Relaxed structures: Mo2S2SeTe

Biaxial strain was applied to Mo2S2SeTe in the (0001) plane. Positive strain is tensile. The atoms and the rest of the lattice relaxed, so that the only stress is the imposed one.

Mo2S2SeTe (P3m1), relaxed in rev-vdW-DF2 (Quantum ESPRESSO):
{"group": "P3m1", "cell": {"a": 3.294, "c": 13.001}, "sites": [["Mo", "1a", 0, 0, 0.7354], ["Mo", "1b", "1/3", "2/3", 0.2718], ["S", "1a", 0, 0, 0.3868], ["S", "1b", "1/3", "2/3", 0.6187], ["Se", "1b", "1/3", "2/3", 0.8652], ["Te", "1a", 0, 0, 0.122]]}

Mo2S2SeTe (P3m1), -1% biaxial strain in the (0001) plane, relaxed in rev-vdW-DF2 (Quantum ESPRESSO):
{"group": "P3m1", "cell": {"a": 3.261, "c": 13.059}, "sites": [["Mo", "1a", 0, 0, 0.7353], ["Mo", "1b", "1/3", "2/3", 0.272], ["S", "1a", 0, 0, 0.3873], ["S", "1b", "1/3", "2/3", 0.6184], ["Se", "1b", "1/3", "2/3", 0.8654], ["Te", "1a", 0, 0, 0.1217]]}

Mo2S2SeTe (P3m1), -2% biaxial strain in the (0001) plane, relaxed in rev-vdW-DF2 (Quantum ESPRESSO):
{"group": "P3m1", "cell": {"a": 3.228, "c": 13.123}, "sites": [["Mo", "1a", 0, 0, 0.7353], ["Mo", "1b", "1/3", "2/3", 0.272], ["S", "1a", 0, 0, 0.3877], ["S", "1b", "1/3", "2/3", 0.6181], ["Se", "1b", "1/3", "2/3", 0.8656], ["Te", "1a", 0, 0, 0.1213]]}

Mo2S2SeTe (P3m1), -3% biaxial strain in the (0001) plane, relaxed in rev-vdW-DF2 (Quantum ESPRESSO):
{"group": "P3m1", "cell": {"a": 3.195, "c": 13.186}, "sites": [["Mo", "1a", 0, 0, 0.7354], ["Mo", "1b", "1/3", "2/3", 0.272], ["S", "1a", 0, 0, 0.388], ["S", "1b", "1/3", "2/3", 0.6179], ["Se", "1b", "1/3", "2/3", 0.866], ["Te", "1a", 0, 0, 0.1208]]}

Mo2S2SeTe (P3m1), -3% biaxial strain in the (0001) plane, other dimensions held, relaxed in rev-vdW-DF2 (Quantum ESPRESSO):
{"group": "P3m1", "cell": {"a": 3.195, "c": 13.0}, "sites": [["Mo", "1a", 0, 0, 0.7354], ["Mo", "1b", "1/3", "2/3", 0.2721], ["S", "1a", 0, 0, 0.3896], ["S", "1b", "1/3", "2/3", 0.6163], ["Se", "1b", "1/3", "2/3", 0.8677], ["Te", "1a", 0, 0, 0.1189]]}
